Mg8Cr2Ir15 (C2/m)

The starting structure is that of Mg2Ir3 (C2/m), with the Mg on one of its sites replaced by Cr.

VASP relaxed the atoms and the lattice in PBE, with PBE PAW potentials (Mg, Cr_pv, Ir), a 520 eV cutoff, Gaussian smearing of 0.1 eV and 5×5×3 k-points along the computed cell's own vectors. The spins are collinear and spin–orbit coupling is left out, so no moment has an orbital part. An atom's moment is the part within a sphere round it, so the atoms' moments needn't add up to the cell's. In a test, such moments on V to Ni lay typically 0.2 to 0.4 μB from measured ordered moments. In a test, a search of spin orders like the one below ended with antiparallel spins for three in four known antiferromagnets, and with parallel ones for seven in eight ferromagnets.

Computing times, on virtual CPUs of a shared server
Method | k-points | Work | Runs | Total CPU time
PBE (VASP) | 5×5×3 | 1 cell of 25 atoms, relaxed | 10 | 22 h
A total includes any relaxation, mostly from another method's geometry, and further runs for band edges, spin states, other properties or references, whose cells and meshes can differ.

The PBE formation energy is against the pure elements, each relaxed by the same method, and has no fitted corrections. In a test on known compounds, such values lay typically 0.05 eV per atom from measured enthalpies, and over 0.18 in one case of ten. It doesn't show whether the crystal is stable against other compounds.

The crystal is monoclinic (C2/m). Its 25-atom cell in JSON:
{"lattice_angstrom": [[9.3412, -2.6026, 0.0454], [9.3412, 2.6026, 0.0454], [-0.9876, 0.0, 8.4677]], "species": ["Mg", "Mg", "Mg", "Mg", "Mg", "Mg", "Mg", "Mg", "Cr", "Cr", "Ir", "Ir", "Ir", "Ir", "Ir", "Ir", "Ir", "Ir", "Ir", "Ir", "Ir", "Ir", "Ir", "Ir", "Ir"], "fractional": [[0.5554, 0.5554, 0.3856], [0.4446, 0.4446, 0.6144], [0.291, 0.291, 0.4388], [0.709, 0.709, 0.5612], [0.4193, 0.4193, 0.0015], [0.5807, 0.5807, 0.9985], [0.0229, 0.0229, 0.1809], [0.9771, 0.9771, 0.8191], [0.2725, 0.2725, 0.0745], [0.7275, 0.7275, 0.9255], [0.8685, 0.8685, 0.0301], [0.1315, 0.1315, 0.9699], [0.9201, 0.4211, 0.2284], [0.0799, 0.5789, 0.7716], [0.5789, 0.0799, 0.7716], [0.4211, 0.9201, 0.2284], [0.0, 0.0, 0.5], [0.2135, 0.2135, 0.7407], [0.7865, 0.7865, 0.2593], [0.1355, 0.1355, 0.4651], [0.8645, 0.8645, 0.5349], [0.1757, 0.6445, 0.2946], [0.8243, 0.3555, 0.7054], [0.3555, 0.8243, 0.7054], [0.6445, 0.1757, 0.2946]]}

Spin moments in μB, in the same order of atoms:
PBE: 0.00 0.00 0.00 0.00 0.00 0.00 0.00 0.00 3.28 −3.28 0.07 −0.07 −0.06 0.06 0.06 −0.06 0.00 −0.05 0.05 −0.04 0.04 0.05 −0.05 −0.05 0.05

Property | Method and value
Net spin moment of the 25-atom cell | PBE gives 0.00 μB
Formation energy | PBE gives −0.224 eV/atom
Volume | PBE gives 16.48 Å³ per atom

In PBE the state given has antiparallel spins that cancel, and no gap or one of under 0.1 eV. Its spins started with sizes of 3 μB on Cr. The crystal was first relaxed from a start with parallel spins, and one other pattern of signs was then tried at that geometry. That lay 64 meV per atom of Cr below the first state, so it was relaxed in its turn and is the one given. The first had parallel spins, with a net moment of 7.49 μB for this cell. An order that wasn't tried may lie lower. The relaxation kept the symmetry of the atoms and their starting spins. Any distortions of under 0.02 Å were then averaged out.